Relaxed structures: SnGeSe2

A uniaxial stress strained SnGeSe2 along [11-20]. Positive strain is tensile. Indices refer to the conventional cell of the ordered crystal (R-3m). On the cubic axes of the simpler crystal in which Ge and Sn aren't told apart, [11-20] is of the type <110>. The atoms and the rest of the lattice relaxed, so that the only stress is the imposed one.

SnGeSe2 (R-3m), unstable to distortion according to a learned potential, relaxed in mBEEF (VASP):
{"group": "R-3m", "cell": {"a": 4.099, "c": 40.446}, "sites": [["Ge", "6c", 0, 0, 0.128], ["Se", "3a", 0, 0, 0], ["Se", "3b", 0, 0, 0.5], ["Se", "6c", 0, 0, 0.2442], ["Sn", "6c", 0, 0, 0.3779]]}

SnGeSe2 (R-3m), +1% uniaxial strain along [11-20], relaxed in r2SCAN (VASP):
{"group": "C2/m", "cell": {"a": 7.099, "b": 4.147, "c": 13.639, "beta": 99.74}, "sites": [["Ge", "4i", 0.1282, 0, 0.384], ["Se", "2a", 0, 0, 0], ["Se", "2d", 0, 0.5, 0.5], ["Se", "4i", 0.2439, 0, 0.7328], ["Sn", "4i", 0.1218, 0.5, 0.866]]}

SnGeSe2 (R-3m), +1% uniaxial strain along [11-20], relaxed in PBEsol (VASP):
{"group": "C2/m", "cell": {"a": 7.018, "b": 4.1, "c": 13.497, "beta": 99.7}, "sites": [["Ge", "4i", 0.1283, 0, 0.3843], ["Se", "2a", 0, 0, 0], ["Se", "2d", 0, 0.5, 0.5], ["Se", "4i", 0.2436, 0, 0.7317], ["Sn", "4i", 0.1217, 0.5, 0.8657]]}

SnGeSe2 (R-3m), +1% uniaxial strain along [11-20], relaxed in mBEEF (VASP) (doubtful: the cells may differ in a second way, such as a distortion that only some of them made, so their differences needn't come from the stated change):
{"group": "C2/m", "cell": {"a": 7.082, "b": 4.14, "c": 13.643, "beta": 99.6}, "sites": [["Ge", "4i", 0.1345, 0, 0.3843], ["Se", "2a", 0, 0, 0], ["Se", "2d", 0, 0.5, 0.5], ["Se", "4i", 0.242, 0, 0.7326], ["Sn", "4i", 0.1178, 0.5, 0.8663]]}

SnGeSe2 (R-3m), +2% uniaxial strain along [11-20], relaxed in r2SCAN (VASP):
{"group": "C2/m", "cell": {"a": 7.085, "b": 4.188, "c": 13.581, "beta": 99.51}, "sites": [["Ge", "4i", 0.1287, 0, 0.384], ["Se", "2a", 0, 0, 0], ["Se", "2d", 0, 0.5, 0.5], ["Se", "4i", 0.2434, 0, 0.7329], ["Sn", "4i", 0.1215, 0.5, 0.866]]}

SnGeSe2 (R-3m), +2% uniaxial strain along [11-20], relaxed in PBEsol (VASP):
{"group": "C2/m", "cell": {"a": 7.004, "b": 4.141, "c": 13.436, "beta": 99.45}, "sites": [["Ge", "4i", 0.1286, 0, 0.3843], ["Se", "2a", 0, 0, 0], ["Se", "2d", 0, 0.5, 0.5], ["Se", "4i", 0.2433, 0, 0.7318], ["Sn", "4i", 0.1215, 0.5, 0.8657]]}

SnGeSe2 (R-3m), +2% uniaxial strain along [11-20], relaxed in mBEEF (VASP) (doubtful: the cells may differ in a second way, such as a distortion that only some of them made, so their differences needn't come from the stated change):
{"group": "C2/m", "cell": {"a": 7.063, "b": 4.181, "c": 13.603, "beta": 99.38}, "sites": [["Ge", "4i", 0.1342, 0, 0.3842], ["Se", "2a", 0, 0, 0], ["Se", "2d", 0, 0.5, 0.5], ["Se", "4i", 0.2417, 0, 0.7326], ["Sn", "4i", 0.118, 0.5, 0.8661]]}

SnGeSe2 (R-3m), +3% uniaxial strain along [11-20], relaxed in r2SCAN (VASP):
{"group": "C2/m", "cell": {"a": 7.072, "b": 4.229, "c": 13.525, "beta": 99.29}, "sites": [["Ge", "4i", 0.1289, 0, 0.384], ["Se", "2a", 0, 0, 0], ["Se", "2d", 0, 0.5, 0.5], ["Se", "4i", 0.2431, 0, 0.733], ["Sn", "4i", 0.1213, 0.5, 0.866]]}

SnGeSe2 (R-3m), +3% uniaxial strain along [11-20], relaxed in PBEsol (VASP):
{"group": "C2/m", "cell": {"a": 6.99, "b": 4.181, "c": 13.377, "beta": 99.19}, "sites": [["Ge", "4i", 0.1288, 0, 0.3842], ["Se", "2a", 0, 0, 0], ["Se", "2d", 0, 0.5, 0.5], ["Se", "4i", 0.243, 0, 0.732], ["Sn", "4i", 0.1213, 0.5, 0.8657]]}

SnGeSe2 (R-3m), +3% uniaxial strain along [11-20], relaxed in mBEEF (VASP) (doubtful: the cells may differ in a second way, such as a distortion that only some of them made, so their differences needn't come from the stated change):
{"group": "C2/m", "cell": {"a": 7.052, "b": 4.222, "c": 13.549, "beta": 99.24}, "sites": [["Ge", "4i", 0.1339, 0, 0.3842], ["Se", "2a", 0, 0, 0], ["Se", "2d", 0, 0.5, 0.5], ["Se", "4i", 0.2418, 0, 0.7328], ["Sn", "4i", 0.1191, 0.5, 0.8661]]}

SnGeSe2 (R-3m), +3% uniaxial strain along [11-20], other dimensions held, relaxed in r2SCAN (VASP):
{"group": "C2/m", "cell": {"a": 7.112, "b": 4.229, "c": 13.697, "beta": 99.97}, "sites": [["Ge", "4i", 0.1285, 0, 0.3838], ["Se", "2a", 0, 0, 0], ["Se", "2d", 0, 0.5, 0.5], ["Se", "4i", 0.2435, 0, 0.7331], ["Sn", "4i", 0.1217, 0.5, 0.8661]]}

SnGeSe2 (R-3m), +3% uniaxial strain along [11-20], other dimensions held, relaxed in PBEsol (VASP):
{"group": "C2/m", "cell": {"a": 7.031, "b": 4.181, "c": 13.561, "beta": 99.95}, "sites": [["Ge", "4i", 0.1283, 0, 0.3842], ["Se", "2a", 0, 0, 0], ["Se", "2d", 0, 0.5, 0.5], ["Se", "4i", 0.2435, 0, 0.7321], ["Sn", "4i", 0.1217, 0.5, 0.8658]]}

SnGeSe2 (R-3m), +3% uniaxial strain along [11-20], other dimensions held, relaxed in mBEEF (VASP) (doubtful: the cells may differ in a second way, such as a distortion that only some of them made, so their differences needn't come from the stated change):
{"group": "C2/m", "cell": {"a": 7.1, "b": 4.222, "c": 13.688, "beta": 99.96}, "sites": [["Ge", "4i", 0.1333, 0, 0.3841], ["Se", "2a", 0, 0, 0], ["Se", "2d", 0, 0.5, 0.5], ["Se", "4i", 0.2419, 0, 0.7333], ["Sn", "4i", 0.1175, 0.5, 0.867]]}
